Relaxed structures: Ag3Zn3In

Films of Ag3Zn3In with (0001) faces were cut to different thicknesses. Each has the bulk's composition, and bare surfaces. Indices refer to the conventional cell of the ordered crystal (P63/m). The in-plane lattice was held at the bulk's, and all atoms relaxed.

The (0001) surface of Ag3Zn3In (P63/m), 4.6 Å film, relaxed in r2SCAN:
14
Lattice="7.5829 0 0 -3.7915 6.567 0 0 0 15.3198" pbc="T T F"
In 0 4.378 6.185
Ag 4.466 0.641 6.505
Zn -0.543 1.511 6.498
Ag 2.114 2.379 6.505
Ag 4.795 3.547 6.505
Zn 2.754 5.342 6.498
Zn -2.212 6.282 6.498
Zn 6.003 0.285 8.822
Zn 1.037 1.225 8.822
Ag -1.003 3.02 8.815
Ag 1.678 4.188 8.815
Zn 4.334 5.056 8.822
Ag -0.674 5.926 8.815
In 3.791 2.189 9.134

The (0001) surface of Ag3Zn3In (P63/m), 4.6 Å film, relaxed in PBEsol:
14
Lattice="7.5174 0 0 -3.7587 6.5103 0 0 0 15.3198" pbc="T T F"
In 0 4.34 6.222
Ag 4.421 0.634 6.516
Zn -0.548 1.496 6.498
Ag 2.097 2.364 6.516
Ag 4.758 3.512 6.516
Zn 2.737 5.288 6.498
Zn -2.189 6.237 6.498
Zn 5.948 0.273 8.822
Zn 1.021 1.222 8.822
Ag -0.999 2.998 8.804
Ag 1.661 4.146 8.804
Zn 4.307 5.015 8.822
Ag -0.663 5.876 8.804
In 3.759 2.17 9.098

The (0001) surface of Ag3Zn3In (P63/m), 7.0 Å film, relaxed in r2SCAN:
21
Lattice="7.5829 0 0 -3.7915 6.567 0 0 0 17.6396" pbc="T T F"
In 0 4.378 6.211
Ag 4.475 0.609 6.473
Zn -0.543 1.487 6.495
Ag 2.081 2.387 6.473
Ag 4.818 3.571 6.473
Zn 2.775 5.353 6.495
Zn -2.232 6.294 6.495
Zn 6.026 0.277 8.82
Zn 1.018 1.21 8.82
In 3.791 2.189 8.82
Ag -0.98 3.026 8.82
Ag 1.661 4.205 8.82
Zn 4.33 5.08 8.82
Ag -0.681 5.903 8.82
Zn -0.543 1.487 11.145
Zn 2.775 5.353 11.145
Zn -2.232 6.294 11.145
Ag 4.475 0.609 11.167
Ag 2.081 2.387 11.167
Ag 4.818 3.571 11.167
In 0 4.378 11.429

The (0001) surface of Ag3Zn3In (P63/m), 7.0 Å film, relaxed in PBEsol:
21
Lattice="7.5174 0 0 -3.7587 6.5103 0 0 0 17.6396" pbc="T T F"
In 0 4.34 6.248
Ag 4.428 0.605 6.493
Zn -0.549 1.478 6.512
Ag 2.068 2.373 6.493
Ag 4.78 3.533 6.493
Zn 2.753 5.296 6.512
Zn -2.204 6.246 6.512
Zn 5.966 0.263 8.82
Zn 1.003 1.213 8.82
In 3.759 2.17 8.82
Ag -0.987 3.007 8.82
Ag 1.648 4.152 8.82
Zn 4.307 5.035 8.82
Ag -0.661 5.861 8.82
Ag 4.428 0.605 11.147
Zn -0.549 1.478 11.127
Ag 2.068 2.373 11.147
Ag 4.78 3.533 11.147
Zn 2.753 5.296 11.127
Zn -2.204 6.246 11.127
In 0 4.34 11.391

The (0001) surface of Ag3Zn3In (P63/m), 9.3 Å film, relaxed in r2SCAN:
28
Lattice="7.5829 0 0 -3.7915 6.567 0 0 0 19.9594" pbc="T T F"
In 0 4.378 6.16
Ag 4.478 0.583 6.49
Zn -0.542 1.486 6.531
Ag 2.058 2.398 6.49
Ag 4.839 3.586 6.49
Zn 2.776 5.355 6.531
Zn -2.234 6.293 6.531
Zn 6.04 0.273 8.841
Zn 1.008 1.2 8.841
In 3.791 2.189 8.758
Ag -1 3.021 8.824
Ag 1.675 4.19 8.824
Zn 4.327 5.094 8.841
Ag -0.675 5.922 8.824
Ag 4.466 0.645 11.135
Zn -0.535 1.473 11.118
Ag 2.117 2.377 11.135
Ag 4.791 3.546 11.135
Zn 2.784 5.367 11.118
Zn -2.249 6.294 11.118
In 0 4.378 11.202
Zn 6.026 0.274 13.429
Zn 1.016 1.212 13.429
Zn 4.333 5.081 13.429
Ag -1.048 2.981 13.469
Ag 1.734 4.169 13.469
Ag -0.686 5.984 13.469
In 3.791 2.189 13.799

The (0001) surface of Ag3Zn3In (P63/m), 9.3 Å film, relaxed in PBEsol:
28
Lattice="7.5174 0 0 -3.7587 6.5103 0 0 0 19.9594" pbc="T T F"
In 0 4.34 6.216
Ag 4.431 0.586 6.512
Zn -0.546 1.476 6.549
Ag 2.051 2.38 6.512
Ag 4.794 3.544 6.512
Zn 2.753 5.299 6.549
Zn -2.207 6.245 6.549
Zn 5.977 0.261 8.847
Zn 0.996 1.204 8.847
In 3.759 2.17 8.776
Ag -1.004 3.001 8.827
Ag 1.662 4.141 8.827
Zn 4.303 5.046 8.847
Ag -0.658 5.879 8.827
Ag 4.417 0.631 11.132
Zn -0.545 1.465 11.113
Ag 2.097 2.37 11.132
Ag 4.763 3.509 11.132
Zn 2.763 5.306 11.113
Zn -2.218 6.25 11.113
In 0 4.34 11.183
Zn 5.966 0.265 13.411
Zn 1.005 1.211 13.411
Ag -1.036 2.966 13.448
Ag 1.708 4.13 13.448
Zn 4.305 5.034 13.411
Ag -0.672 5.924 13.448
In 3.759 2.17 13.744

The (0001) surface of Ag3Zn3In (P63/m), 11.6 Å film, relaxed in r2SCAN:
35
Lattice="7.5829 0 0 -3.7915 6.567 0 0 0 22.2793" pbc="T T F"
In 0 4.378 6.215
Ag 4.483 0.594 6.509
Zn -0.532 1.465 6.521
Ag 2.064 2.388 6.509
Ag 4.827 3.586 6.509
Zn 2.789 5.373 6.521
Zn -2.257 6.296 6.521
In 3.791 2.189 8.784
Ag -1.002 3.003 8.816
Ag 1.691 4.198 8.816
Ag -0.69 5.933 8.816
Zn 6.047 0.271 8.863
Zn 1.003 1.194 8.863
Zn 4.324 5.101 8.863
Ag 4.469 0.611 11.14
Zn -0.546 1.475 11.14
Ag 2.086 2.391 11.14
Ag 4.819 3.565 11.14
In 0 4.378 11.14
Zn 2.787 5.357 11.14
Zn -2.241 6.302 11.14
Zn 6.047 0.271 13.416
Zn 1.003 1.194 13.416
Zn 4.324 5.101 13.416
In 3.791 2.189 13.495
Ag -1.002 3.003 13.464
Ag 1.691 4.198 13.464
Ag -0.69 5.933 13.464
Ag 4.483 0.594 15.77
Zn -0.532 1.465 15.759
Ag 2.064 2.388 15.77
Ag 4.827 3.586 15.77
Zn 2.789 5.373 15.759
Zn -2.257 6.296 15.759
In 0 4.378 16.064

The (0001) surface of Ag3Zn3In (P63/m), 11.6 Å film, relaxed in PBEsol:
35
Lattice="7.5174 0 0 -3.7587 6.5103 0 0 0 22.2793" pbc="T T F"
In 0 4.34 6.261
Ag 4.434 0.591 6.541
Ag 2.053 2.375 6.541
Ag 4.789 3.545 6.541
Zn -0.539 1.46 6.552
Zn 2.763 5.313 6.552
Zn -2.224 6.247 6.552
In 3.759 2.17 8.806
Ag -1.003 2.985 8.833
Ag 1.675 4.149 8.833
Ag -0.672 5.886 8.833
Zn 5.983 0.261 8.875
Zn 0.993 1.198 8.875
Zn 4.3 5.051 8.875
Ag 4.42 0.602 11.14
Zn -0.552 1.468 11.14
Ag 2.07 2.381 11.14
Ag 4.786 3.527 11.14
In 0 4.34 11.14
Zn 2.764 5.298 11.14
Zn -2.211 6.255 11.14
Zn 5.983 0.261 13.405
Zn 0.993 1.198 13.405
Ag -1.003 2.985 13.446
Ag 1.675 4.149 13.446
Zn 4.3 5.051 13.405
Ag -0.672 5.886 13.446
In 3.759 2.17 13.473
Ag 4.434 0.591 15.738
Zn -0.539 1.46 15.728
Ag 2.053 2.375 15.738
Ag 4.789 3.545 15.738
Zn 2.763 5.313 15.728
Zn -2.224 6.247 15.728
In 0 4.34 16.018
